Computed properties of SrPtAuIn (R3m)

The starting structure is a calculated one from the Alexandria database (agm005211926).

The geometry is from r2SCAN (our DFT code, 500 eV cutoff) under symmetry constraints. Values from PBEsol (our DFT code) follow a separate relaxation.

Computing times, on virtual CPUs of a shared AMD EPYC server
Method | k-points | One run
r2SCAN (our DFT code) | 11×11×11 | 91 s on 1 CPU
PBEsol (our DFT code) | 11×11×11 | 71 s on 1 CPU
r2SCAN+SOC (our DFT code) | 11×11×11 | 97 s on 2 CPUs
r2SCAN-L (VASP) | 11×11×11 | not given
HSE06 (our DFT code) | 9×9×9 | 49 s on 8 CPUs
One run is the wall time to compute the 4-atom cell from scratch, at fixed geometry with those k-points, plus any analysis of its bands, orbitals and charges, which differs between methods.

The plasma energy is the unscreened one, from the bands' slopes on the Fermi surface, which was sampled on a fine grid of its own, and not on the k-mesh. It is not the plasmon's energy, which is shifted by transitions between bands. Among metals that have been measured, Drude fits to optical data mostly come within 10% of such values for simple and noble metals. They are up to about 40% lower for transition metals and their compounds, and lower still for strongly correlated ones. The mean over directions is a root mean square, and can be far from the value in any one direction: here the values in the basal plane and along c differ by a factor of up to 2.0. Spin-orbit coupling can matter with Au and Pt: in tests on metals with 5d elements, it lowered the plasma energy by 5% typically and 17% at most. The resistivity is only the part that phonons cause in a perfect, ordered crystal, by the Boltzmann equation with harmonic phonons and no thermal expansion. In tests, half of 74 compounds measured 1.1 to 2 times r2SCAN's value, or 1.2 to 2.1 times PBEsol's, in part from their defects. A quarter measured more, carbides often several times as much, and a few about a third less than was computed. Spin-orbit coupling is left out, and can matter with Au or Pt: in tests with Ta, W, Re, Ir and Pt, leaving it out put the resistivity 4 to 36% low. The mean over directions is the inverse of the mean conductivity, and is near a polycrystal's value.

The crystal is trigonal (R3m). Its primitive cell in extended XYZ format, in Å:
4
Lattice="4.6743 0 0 -2.3371 -4.048 0 0 2.6987 -5.2068" pbc="T T T"
Sr 0 0 -0.009
In 2.337 1.349 -2.846
Pt 0 0 -3.13
Au 2.337 -1.349 -1.997

At 0 K, r2SCAN finds no imaginary vibration in a supercell of 256 atoms.

Method | Formation energy (eV/atom) | Volume per atom (Å³) | Resistivity from phonons at 300 K (mean over directions), in μΩ cm | Drude plasma energy (mean over directions), in eV
r2SCAN | −0.721 | 24.63 | 16.5 | 5.71
PBEsol | −0.605 | 23.97 | 15.6 | 5.69

It has no band gap in r2SCAN. It has none in HSE06 either.